Crystal record: RhNiCuIn (F-43m)

RhNiCuIn was built from RhNiCuGa (F-43m) by replacing Ga by In.

How was it computed?
The geometry is from r2SCAN (our DFT code, 500 eV cutoff) under symmetry constraints. Values from the hybrid HSE06 (our DFT code), PBEsol (our DFT code) and the machine-learned potential PET-OMat-S follow a separate relaxation.

Computing times, on virtual CPUs of a shared Intel Xeon server
Method | k-points | One run
r2SCAN (our DFT code) | 11×11×11 | 61 s on 1 CPU
r2SCAN (GPAW) | 11×11×11 | not given
PBEsol (our DFT code) | 11×11×11 | 41 s on 1 CPU
r2SCAN (our DFT code, second run) | 11×11×11 | 28 s on 1 CPU
HSE06 (our DFT code) | 9×9×9 | 50 s on 4 CPUs
PET-OMat-S | n/a | 1.2 s on 1 CPU
One run is the wall time to compute the 4-atom cell from scratch, at fixed geometry with those k-points, plus any analysis of its bands, orbitals and charges, which differs between methods.

The properties listed below are for a state with no moment on Ni. The Fermi velocity is from interpolated bands, which at times puts it 10 to 20% too low. HSE06 tends to make a metal's bands too wide and its moments too large, so a GGA is often nearer to measurement. The density of states is a broadened average over interpolated bands, and can be 20% or more from the value at the Fermi level itself.

Where are the atoms?
The crystal is cubic (F-43m). Its primitive cell in POSCAR format:
RhNiCuIn
1.0
0 3.0263 3.0263
3.0263 0 3.0263
3.0263 3.0263 0
Ni Cu In Rh
1 1 1 1
Direct
0 0 0
0.75 0.75 0.75
0.25 0.25 0.25
0.5 0.5 0.5

What does the calculation predict?
Property | r2SCAN | HSE06 | PBEsol | PET-OMat-S
Formation energy (eV/atom) | −0.147 | −0.234 | −0.123 | −0.118
Volume per atom (Å³) | 13.86 | 13.93 | 13.68 | 14.28
Bulk modulus (GPa) | n/a | n/a | 178 | 155
Density of states at E_F (states/eV per atom) | 0.33 | 0.18 | 0.32 | n/a
Shear modulus (GPa) | n/a | n/a | 51 | 39
Highest phonon at Γ (cm⁻¹) | n/a | 219 | 226 | 213
Mean Fermi velocity (10⁵ m/s) | 5.5 | 9.3 | 5.6 | n/a

It has no band gap in r2SCAN, and the states at the Fermi level are mainly Ni d and Rh d. It has none in HSE06 either.

What is known of its stability?
At 0 K, PBEsol finds no imaginary vibration at the zone centre.